Relaxed structures: Co2AlSi2

In Co2AlSi2, one Al atom in 9 was replaced by Sc or Zr. All runs used one cell of 45 atoms, in which the atoms and the lattice relaxed.

Sc substituting for Al in Co2AlSi2 (P-3m1), 1 in 9, relaxed in r2SCAN:
{"group": "R-3m", "cell": {"a": 11.753, "c": 13.763}, "sites": [["Al", "6c", 0, 0, 0.3324], ["Al", "18f", 0, 0.3341, 0], ["Co", "18h", 0.1052, 0.5526, 0.6116], ["Co", "18h", 0.1103, 0.2206, 0.6128], ["Co", "18h", 0.111, 0.5555, 0.9464], ["Sc", "3a", 0, 0, 0], ["Si", "18h", 0.1057, 0.5529, 0.783], ["Si", "18h", 0.1102, 0.2204, 0.7829], ["Si", "18h", 0.1105, 0.221, 0.4493]]}

Sc substituting for Al in Co2AlSi2 (P-3m1), 1 in 9, relaxed in PBEsol:
{"group": "R-3m", "cell": {"a": 11.752, "c": 13.757}, "sites": [["Al", "6c", 0, 0, 0.3326], ["Al", "18f", 0, 0.3341, 0], ["Co", "18h", 0.1055, 0.5528, 0.6116], ["Co", "18h", 0.1103, 0.2207, 0.6129], ["Co", "18h", 0.1111, 0.5556, 0.9465], ["Sc", "3a", 0, 0, 0], ["Si", "18h", 0.1063, 0.5532, 0.7828], ["Si", "18h", 0.1101, 0.2203, 0.7828], ["Si", "18h", 0.1106, 0.2211, 0.4492]]}

Sc substituting for Al in Co2AlSi2 (P-3m1), 1 in 9, relaxed in r2SCAN+rVV10:
{"group": "R-3m", "cell": {"a": 11.729, "c": 13.747}, "sites": [["Al", "6c", 0, 0, 0.3324], ["Al", "18f", 0, 0.3341, 0], ["Co", "18h", 0.1053, 0.5527, 0.6117], ["Co", "18h", 0.1103, 0.2206, 0.6128], ["Co", "18h", 0.111, 0.5555, 0.9464], ["Sc", "3a", 0, 0, 0], ["Si", "18h", 0.1058, 0.5529, 0.783], ["Si", "18h", 0.1102, 0.2203, 0.783], ["Si", "18h", 0.1105, 0.221, 0.4493]]}

Zr substituting for Al in Co2AlSi2 (P-3m1), 1 in 9, relaxed in r2SCAN:
{"group": "R-3m", "cell": {"a": 11.777, "c": 13.781}, "sites": [["Al", "6c", 0, 0, 0.3323], ["Al", "18f", 0, 0.3343, 0], ["Co", "18h", 0.1053, 0.5526, 0.611], ["Co", "18h", 0.1103, 0.2207, 0.6128], ["Co", "18h", 0.111, 0.2221, 0.2799], ["Si", "18h", 0.1029, 0.5514, 0.7838], ["Si", "18h", 0.1099, 0.2199, 0.7825], ["Si", "18h", 0.1101, 0.2203, 0.4491], ["Zr", "3a", 0, 0, 0]]}

Zr substituting for Al in Co2AlSi2 (P-3m1), 1 in 9, relaxed in PBEsol:
{"group": "R-3m", "cell": {"a": 11.775, "c": 13.775}, "sites": [["Al", "6c", 0, 0, 0.3326], ["Al", "18f", 0, 0.3343, 0], ["Co", "18h", 0.1055, 0.5528, 0.6111], ["Co", "18h", 0.1104, 0.2208, 0.6128], ["Co", "18h", 0.111, 0.222, 0.28], ["Si", "18h", 0.1036, 0.5518, 0.7836], ["Si", "18h", 0.1099, 0.2198, 0.7824], ["Si", "18h", 0.1102, 0.2204, 0.449], ["Zr", "3a", 0, 0, 0]]}

Zr substituting for Al in Co2AlSi2 (P-3m1), 1 in 9, relaxed in r2SCAN+rVV10:
{"group": "R-3m", "cell": {"a": 11.753, "c": 13.764}, "sites": [["Al", "6c", 0, 0, 0.3323], ["Al", "18f", 0, 0.3343, 0], ["Co", "18h", 0.1053, 0.5527, 0.6111], ["Co", "18h", 0.1103, 0.2206, 0.6128], ["Co", "18h", 0.111, 0.2221, 0.28], ["Si", "18h", 0.1029, 0.5515, 0.7838], ["Si", "18h", 0.1099, 0.2198, 0.7826], ["Si", "18h", 0.1101, 0.2203, 0.4491], ["Zr", "3a", 0, 0, 0]]}
